Trigonal VCr2AlO6 from first principles

The starting structure is that of CrVO3 (R3c), with half of the V replaced by Al in one ordered arrangement.

The geometry is from PBE (our DFT code, 420 eV cutoff) under symmetry constraints. Single-point runs followed with the hybrid HSEsol (our DFT code) and PBE+U (VASP; U = 3.25 eV on V d, U = 3 eV on Cr d).

Computing times, on virtual CPUs of a shared Intel Xeon (Granite Rapids) server
Method | k-points | One run
PBE (our DFT code) | 7×7×7 | 2.8 min on 1 CPU
PBE+U (VASP) | 7×7×7 | not given
r2SCAN+rVV10 (our DFT code) | 7×7×7 | 2.8 min on 2 CPUs
HSEsol (our DFT code) | 4×4×4 | 4.3 min on 1 CPU
One run is the wall time to compute the 10-atom cell from scratch, at fixed geometry with those k-points, plus any analysis of its bands, orbitals and charges, which differs between methods.

Bulk VCr2AlO6 was computed with parallel spins. At its relaxed geometry under PBE, the lower of two antiparallel starts ends about 55 meV per magnetic atom lower, so the moment, gap and stability given are not the ground state's.

Property | Method and value
Band gap (eV) | PBE gives 0.20, HSEsol gives 3.09, PBE+U gives 2.03
Formation energy (eV/atom) | PBE gives −2.235
Spin moment per atom (μB) | PBE gives 0.80, HSEsol gives 0.80, PBE+U gives 0.80
Volume per atom (Å³) | PBE gives 9.73
Bulk modulus (GPa) | PBE gives 218
Shear modulus (GPa) | PBE gives 110

The PBE gap is so narrow that the bands may be crossed or inverted. The machine-learned potential SevenNet-0+D3(BJ) disagrees on the shear modulus, giving 60 GPa.

At 0 K, PBE finds no imaginary vibration at the zone centre.

The crystal is trigonal (R3). Its primitive cell in extended XYZ format, in Å:
10
Lattice="-2.4922 -1.4389 -4.5208 0 2.8777 -4.5208 2.4922 -1.4389 -4.5208" pbc="T T T"
O -0.938 1.493 -5.677
O 1.762 0.066 -5.677
O -0.824 -1.559 -5.677
O -1.733 -0.158 -7.883
O 0.73 1.579 -7.883
O 1.003 -1.422 -7.883
Al 0 0 -2.031
V 0 0 -8.825
Cr 0 0 -11.529
Cr 0 0 -4.747